Relaxed structures: TiW6

In TiW6, every Ti atom was replaced by Nb or Ta. Each began in the structure of TiW6, and the atoms and the lattice relaxed within its symmetry.

TiW6 (R-3m), relaxed in vdW-DF2 (VASP):
{"group": "R-3m", "cell": {"a": 4.576, "c": 19.655}, "sites": [["Ti", "3a", 0, 0, 0], ["W", "6c", 0, 0, 0.1439], ["W", "6c", 0, 0, 0.285], ["W", "6c", 0, 0, 0.4272]]}

TiW6 (R-3m), relaxed in r2SCAN+D3(BJ)-ATM (our DFT code):
{"group": "R-3m", "cell": {"a": 4.46, "c": 19.175}, "sites": [["Ti", "3a", 0, 0, 0], ["W", "6c", 0, 0, 0.1441], ["W", "6c", 0, 0, 0.2847], ["W", "6c", 0, 0, 0.4272]]}

TiW6 (R-3m), relaxed in HSE12s (our DFT code):
{"group": "R-3m", "cell": {"a": 4.45, "c": 19.226}, "sites": [["Ti", "3a", 0, 0, 0], ["W", "6c", 0, 0, 0.1445], ["W", "6c", 0, 0, 0.2844], ["W", "6c", 0, 0, 0.4269]]}

NbW6 (R-3m), relaxed in PBEsol (our DFT code):
{"group": "R-3m", "cell": {"a": 4.478, "c": 19.216}, "sites": [["Nb", "3a", 0, 0, 0], ["W", "6c", 0, 0, 0.1436], ["W", "6c", 0, 0, 0.2849], ["W", "6c", 0, 0, 0.4287]]}

NbW6 (R-3m), relaxed in HSE12s (our DFT code):
{"group": "R-3m", "cell": {"a": 4.487, "c": 19.265}, "sites": [["Nb", "3a", 0, 0, 0], ["W", "6c", 0, 0, 0.1438], ["W", "6c", 0, 0, 0.2847], ["W", "6c", 0, 0, 0.4286]]}

TaW6 (R-3m), relaxed in PBEsol (our DFT code):
{"group": "R-3m", "cell": {"a": 4.479, "c": 19.223}, "sites": [["Ta", "3a", 0, 0, 0], ["W", "6c", 0, 0, 0.1438], ["W", "6c", 0, 0, 0.2847], ["W", "6c", 0, 0, 0.4285]]}

TaW6 (R-3m), relaxed in vdW-DF2 (VASP):
{"group": "R-3m", "cell": {"a": 4.61, "c": 19.779}, "sites": [["Ta", "3a", 0, 0, 0], ["W", "6c", 0, 0, 0.1438], ["W", "6c", 0, 0, 0.2846], ["W", "6c", 0, 0, 0.4284]]}

TaW6 (R-3m), relaxed in r2SCAN+D3(BJ)-ATM (our DFT code):
{"group": "R-3m", "cell": {"a": 4.493, "c": 19.282}, "sites": [["Ta", "3a", 0, 0, 0], ["W", "6c", 0, 0, 0.1439], ["W", "6c", 0, 0, 0.2846], ["W", "6c", 0, 0, 0.4284]]}

TaW6 (R-3m), relaxed in HSE06 (our DFT code):
{"group": "R-3m", "cell": {"a": 4.494, "c": 19.297}, "sites": [["Ta", "3a", 0, 0, 0], ["W", "6c", 0, 0, 0.144], ["W", "6c", 0, 0, 0.2845], ["W", "6c", 0, 0, 0.4283]]}

TaW6 (R-3m), relaxed in HSE12s (our DFT code):
{"group": "R-3m", "cell": {"a": 4.489, "c": 19.274}, "sites": [["Ta", "3a", 0, 0, 0], ["W", "6c", 0, 0, 0.144], ["W", "6c", 0, 0, 0.2844], ["W", "6c", 0, 0, 0.4282]]}
